Computed properties of CdAlInGeSbAs3 (P1)

CdAlInGeSbAs3 was modelled from CdIn2GeAs4 (I-42m) by replacing 25% of the As by Sb in an ordered pattern, then replacing 50% of the In by Al in an ordered pattern.

Structure relaxed by r2SCAN in our DFT code. Also run on that structure: G0W0@HSE06 (VASP). Relaxed separately: PBEsol (our DFT code).

Computing times, on virtual CPUs of a shared AMD EPYC server
Method | k-points | One run
r2SCAN (our DFT code) | 5×5×5 | 3.7 min on 1 CPU
PBEsol (our DFT code) | 5×5×5 | 2.1 min on 1 CPU
r2SCAN+D3(BJ) (VASP) | 5×5×5 | not given
OFR2 (VASP) | 5×5×5 | not given
r2SCAN0 (VASP) | 3×3×3 | not given
HSE06 (VASP) | 3×3×3 | not given
G0W0@HSE06 (VASP) | 3×3×3 | not given
evGW0@r2SCAN (VASP) | 3×3×3 | not given
One run is the wall time to compute the 8-atom cell from scratch, at fixed geometry with those k-points, plus any analysis of its bands, orbitals and charges, which differs between methods. Semilocal runs correct the energies, forces and stresses of HSE06 (VASP) for a coarse k-mesh, and a single run's time leaves them out.

The G0W0@HSE06 gap is rough, as its basis and k-mesh aren't fully converged. Spin-orbit coupling is left out of the properties listed below, though the crystal holds Sb.

{"space_group": "P1 (No. 1)", "abc_angstrom": [6.047, 6.056, 7.221], "angles": [114.12, 114.5, 90.16], "sites": [["Ge", "1a", 0.513, 0.5147, 0.0068], ["Sb", "1a", 0.1505, 0.1242, 0.751], ["As", "1a", 0.38, 0.8479, 0.2487], ["As", "1a", 0.6011, 0.6265, 0.7511], ["As", "1a", 0.8722, 0.403, 0.2488], ["Cd", "1a", 0.9923, 0.9951, 0.0121], ["Al", "1a", 0.2561, 0.731, 0.4878], ["In", "1a", 0.7349, 0.2577, 0.4938]]}

Method | Band gap (eV) | Formation energy (eV/atom) | Volume per atom (Å³) | Bulk modulus (GPa)
r2SCAN | 0.49 | −0.264 | 26.86 | n/a
G0W0@HSE06 | 1.01 | n/a | n/a | n/a
PBEsol | 0.07 | −0.126 | 26.56 | 57

In r2SCAN the valence edge is mainly As p and Sb p. The self-consistent evGW0@r2SCAN in the program VASP gives a band gap of 0.90 eV. r2SCAN0 typically makes a semiconductor's gap 0.7 eV too wide. The hybrid r2SCAN0 in the program VASP disagrees on the band gap, giving 1.58 eV.

At 0 K, r2SCAN finds no imaginary vibration at the zone centre.